Crystal record: La2Ni9Si6 (P6/mmm)

The starting structure is that of La2Rh9B6 (P6/mmm), with Rh replaced by Ni, and B replaced by Si.

VASP relaxed the atoms and the lattice in PBE, with PBE PAW potentials (Si, Ni_pv, La), a 520 eV cutoff, Gaussian smearing of 0.1 eV and 6×6×3 k-points along the computed cell's own vectors. The spins are collinear and spin–orbit coupling is left out, so no moment has an orbital part. An atom's moment is the part within a sphere round it, so the atoms' moments needn't add up to the cell's.

Computing times, on virtual CPUs of a shared server
Method | k-points | Work | Runs | Total CPU time
PBE (VASP) | 6×6×3 | 1 cell of 17 atoms, relaxed | 5 | 2.4 h
A total includes any relaxation, mostly from another method's geometry, and further runs for band edges, spin states, other properties or references, whose cells and meshes can differ.

The atoms moved far, or the cell changed much in shape, as it relaxed. So its bonds may not be those of the starting structure. The PBE formation energy is against the pure elements, each relaxed by the same method, and has no fitted corrections. In a test on known compounds, such values lay typically 0.05 eV per atom from measured enthalpies, and over 0.18 in one case of ten. It doesn't show whether the crystal is stable against other compounds.

Property | Method and value
Net spin moment of the 17-atom cell | PBE gives 0.00 μB
Formation energy | PBE gives −0.503 eV/atom
Volume | PBE gives 15.22 Å³ per atom

In PBE the state given has no atom with a moment of 0.1 μB or more, and no gap or one of under 0.1 eV. Its spins started with sizes of 1.5 μB on Ni. The crystal was first relaxed from a start with parallel spins, and two other patterns of signs were then tried at that geometry. Both ended with much the same moments as the first. An order that wasn't tried may lie lower. The relaxation kept the symmetry of the atoms and their starting spins. Any distortions of under 0.02 Å were then averaged out.

The crystal is hexagonal (P6/mmm). Its 17-atom cell in fractional coordinates:
a, b, c = 5.307, 5.307, 10.608 Å; α, β, γ = 90°, 90°, 120°
Si 0.6667 0.3333 0
Si 0.3333 0.6667 0
Si 0.6667 0.3333 0.6642
Si 0.3333 0.6667 0.6642
Si 0.3333 0.6667 0.3358
Si 0.6667 0.3333 0.3358
Ni 0.5 0.5 0.8349
Ni 0.5 0 0.8349
Ni 0 0.5 0.8349
Ni 0.5 0.5 0.1651
Ni 0.5 0 0.1651
Ni 0 0.5 0.1651
Ni 0.5 0.5 0.5
Ni 0.5 0 0.5
Ni 0 0.5 0.5
La 0 0 0.6952
La 0 0 0.3048

Spin moments in μB, in the same order of atoms:
PBE: 0.00 0.00 0.00 0.00 0.00 0.00 0.00 0.00 0.00 0.00 0.00 0.00 0.00 0.00 0.00 0.00 0.00